Triclinic HfSn3S5Se2Te from first principles

HfSn3S5Se2Te was derived from Sn4S5Se2Te (Cm; itself made from SnS2 by substitution) by replacing 25% of the Sn by Hf in an ordered pattern.

Method
The DFT code relaxed the cell in PBE, with the DFT code's soft PAW datasets, plane waves to 420 eV, Gaussian smearing of 0.1 eV. A copy was also relaxed with the machine-learned potential PET-MAD-S 1.6.

Computing times, on virtual CPUs of a shared Intel Xeon (Granite Rapids) server
Method | k-points | One run
PBE | 5×5×5 | 5 min on 2 CPUs
PET-MAD-S 1.6 | n/a | under 1 s on 1 CPU
One run is the wall time to compute the 12-atom cell from scratch, at fixed geometry with those k-points, plus any analysis of its bands, orbitals and charges, which differs between methods.

The formation energy's elemental references include the S8 molecule.

Structure
data_HfSn3S5Se2Te
_symmetry_space_group_name_H-M 'P1'
_symmetry_Int_Tables_number 1
_cell_length_a 7.54
_cell_length_b 7.609
_cell_length_c 7.658
_cell_angle_alpha 61.68
_cell_angle_beta 61.1
_cell_angle_gamma 60.6
loop_
_atom_site_label
_atom_site_fract_x
_atom_site_fract_y
_atom_site_fract_z
S1 0.857 0.3771 0.3848
S2 0.3936 0.8509 0.383
S3 0.3821 0.3918 0.8431
S4 0.8561 0.8803 0.8757
S5 0.8834 0.8593 0.4023
Se1 0.3746 0.8722 0.8723
Se2 0.9039 0.3746 0.8665
Hf1 0.1231 0.6647 0.6342
Sn1 0.6414 0.6132 0.626
Sn2 0.6194 0.1266 0.6189
Sn3 0.626 0.6167 0.1264
Te1 0.3393 0.3726 0.3667

Stability
At 0 K, PET-MAD-S 1.6 finds no imaginary vibration at the zone centre. Its PBE energy of mixing from Sn4S5Se2Te and Hf4S5Se2Te in the Cm structure is +30 meV/atom.

Properties
Property | Method and value
Formation energy (eV/atom) | PBE gives −0.552, PET-MAD-S 1.6 gives −0.706
Volume per atom (Å³) | PBE gives 26.55, PET-MAD-S 1.6 gives 25.57
Bulk modulus (GPa) | PET-MAD-S 1.6 gives 41

It has no band gap in PBE.